Relaxed structures: Si5C

In Si5C, a fraction x of the C atoms was replaced by Ge. Every composition used one cell of 12 atoms with 2 of these sites, and the atoms and the lattice relaxed.

Si5C (Cm), relaxed in r2SCAN (our DFT code):
{"group": "Cm", "cell": {"a": 6.233, "b": 3.597, "c": 8.976, "beta": 90.0}, "sites": [["C", "2a", 0, 0, 0.4949], ["Si", "2a", 0.0001, 0, 0.2816], ["Si", "2a", 0.1666, 0.5, 0.8183], ["Si", "2a", 0.1666, 0.5, 0.5574], ["Si", "2a", 0.3332, 0, 0.1791], ["Si", "2a", 0.3334, 0, 0.9187]]}

Si5C (Cm), relaxed in PBEsol (our DFT code):
{"group": "Cm", "cell": {"a": 6.188, "b": 3.567, "c": 9.001, "beta": 90.01}, "sites": [["C", "2a", 0, 0, 0.5038], ["Si", "2a", 0.0002, 0, 0.7159], ["Si", "2a", 0.1664, 0.5, 0.444], ["Si", "2a", 0.1667, 0.5, 0.1839], ["Si", "2a", 0.333, 0, 0.8218], ["Si", "2a", 0.3337, 0, 0.0805]]}

Si5C (Cm), relaxed in N12 (VASP):
{"group": "Cm", "cell": {"a": 6.115, "b": 3.524, "c": 8.876, "beta": 90.0}, "sites": [["C", "2a", 0.5, 0.5, 0.5036], ["Si", "2a", 0.0003, 0, 0.7166], ["Si", "2a", 0.1665, 0.5, 0.4437], ["Si", "2a", 0.1666, 0.5, 0.1835], ["Si", "2a", 0.333, 0, 0.8219], ["Si", "2a", 0.3337, 0, 0.0807]]}

Si5C (Cm), relaxed in r2SCAN+SOC (our DFT code):
{"group": "Cm", "cell": {"a": 6.233, "b": 3.597, "c": 8.977, "beta": 90.0}, "sites": [["C", "2a", 0, 0, 0.4949], ["Si", "2a", 0.0001, 0, 0.2817], ["Si", "2a", 0.1666, 0.5, 0.5574], ["Si", "2a", 0.1666, 0.5, 0.8183], ["Si", "2a", 0.3332, 0, 0.1791], ["Si", "2a", 0.3334, 0, 0.9187]]}

Si5C (started in Cm), relaxed in HSE06 (our DFT code):
{"group": "P3m1", "cell": {"a": 3.587, "c": 8.969}, "sites": [["C", "1b", "1/3", "2/3", 0.495], ["Si", "1a", 0, 0, 0.557], ["Si", "1a", 0, 0, 0.818], ["Si", "1b", "1/3", "2/3", 0.2819], ["Si", "1c", "2/3", "1/3", 0.1792], ["Si", "1c", "2/3", "1/3", 0.9188]]}

Si10GeC (Cm), relaxed in r2SCAN (our DFT code):
{"group": "Cm", "cell": {"a": 19.422, "b": 3.734, "c": 6.49, "beta": 109.44}, "sites": [["C", "2a", 0.2515, 0.5, 0.7575], ["Ge", "2a", 0.2498, 0, 0.2465], ["Si", "2a", 0.0378, 0, 0.712], ["Si", "2a", 0.0453, 0.5, 0.2071], ["Si", "2a", 0.086, 0, 0.43], ["Si", "2a", 0.0879, 0.5, 0.9127], ["Si", "2a", 0.2142, 0.5, 0.005], ["Si", "2a", 0.216, 0, 0.5842], ["Si", "2a", 0.3583, 0.5, 0.8619], ["Si", "2a", 0.3774, 0, 0.3735], ["Si", "2a", 0.4117, 0.5, 0.5886], ["Si", "2a", 0.414, 0, 0.0708]]}

Si10GeC (Cm), relaxed in PBEsol (our DFT code):
{"group": "Cm", "cell": {"a": 19.392, "b": 3.72, "c": 6.475, "beta": 109.5}, "sites": [["C", "2a", 0.2512, 0.5, 0.7462], ["Ge", "2a", 0.2493, 0, 0.2509], ["Si", "2a", 0.0371, 0, 0.3622], ["Si", "2a", 0.0459, 0.5, 0.8842], ["Si", "2a", 0.0865, 0, 0.7407], ["Si", "2a", 0.0883, 0.5, 0.2637], ["Si", "2a", 0.2144, 0.5, 0.4253], ["Si", "2a", 0.2167, 0, 0.845], ["Si", "2a", 0.3577, 0.5, 0.8544], ["Si", "2a", 0.3774, 0, 0.3837], ["Si", "2a", 0.411, 0.5, 0.2336], ["Si", "2a", 0.4146, 0, 0.76]]}

Si10GeC (Cm), relaxed in N12 (VASP):
{"group": "Cm", "cell": {"a": 19.157, "b": 3.674, "c": 6.401, "beta": 109.48}, "sites": [["C", "2a", 0.2511, 0.5, 0.7556], ["Ge", "2a", 0.2495, 0, 0.2475], ["Si", "2a", 0.0377, 0, 0.7119], ["Si", "2a", 0.0453, 0.5, 0.2073], ["Si", "2a", 0.0863, 0, 0.431], ["Si", "2a", 0.088, 0.5, 0.9133], ["Si", "2a", 0.214, 0.5, 0.003], ["Si", "2a", 0.2162, 0, 0.5868], ["Si", "2a", 0.3581, 0.5, 0.8614], ["Si", "2a", 0.3778, 0, 0.3728], ["Si", "2a", 0.4117, 0.5, 0.5892], ["Si", "2a", 0.4143, 0, 0.0701]]}

Si10GeC (Cm), relaxed in r2SCAN+SOC (our DFT code):
{"group": "Cm", "cell": {"a": 19.422, "b": 3.734, "c": 6.491, "beta": 109.44}, "sites": [["C", "2a", 0.2515, 0.5, 0.7575], ["Ge", "2a", 0.2498, 0, 0.2465], ["Si", "2a", 0.0378, 0, 0.712], ["Si", "2a", 0.0453, 0.5, 0.2071], ["Si", "2a", 0.086, 0, 0.4301], ["Si", "2a", 0.0879, 0.5, 0.9128], ["Si", "2a", 0.2142, 0.5, 0.005], ["Si", "2a", 0.216, 0, 0.5842], ["Si", "2a", 0.3583, 0.5, 0.8619], ["Si", "2a", 0.3774, 0, 0.3735], ["Si", "2a", 0.4117, 0.5, 0.5887], ["Si", "2a", 0.414, 0, 0.0708]]}

Si10GeC (Cm), relaxed in HSE06 (our DFT code):
{"group": "Cm", "cell": {"a": 19.403, "b": 3.726, "c": 6.484, "beta": 109.43}, "sites": [["C", "2a", 0.2513, 0.5, 0.7566], ["Ge", "2a", 0.2499, 0, 0.2465], ["Si", "2a", 0.0377, 0, 0.7127], ["Si", "2a", 0.0454, 0.5, 0.2071], ["Si", "2a", 0.0859, 0, 0.4306], ["Si", "2a", 0.088, 0.5, 0.9128], ["Si", "2a", 0.2143, 0.5, 0.0043], ["Si", "2a", 0.216, 0, 0.5846], ["Si", "2a", 0.358, 0.5, 0.8618], ["Si", "2a", 0.3777, 0, 0.3737], ["Si", "2a", 0.4116, 0.5, 0.5889], ["Si", "2a", 0.414, 0, 0.0705]]}
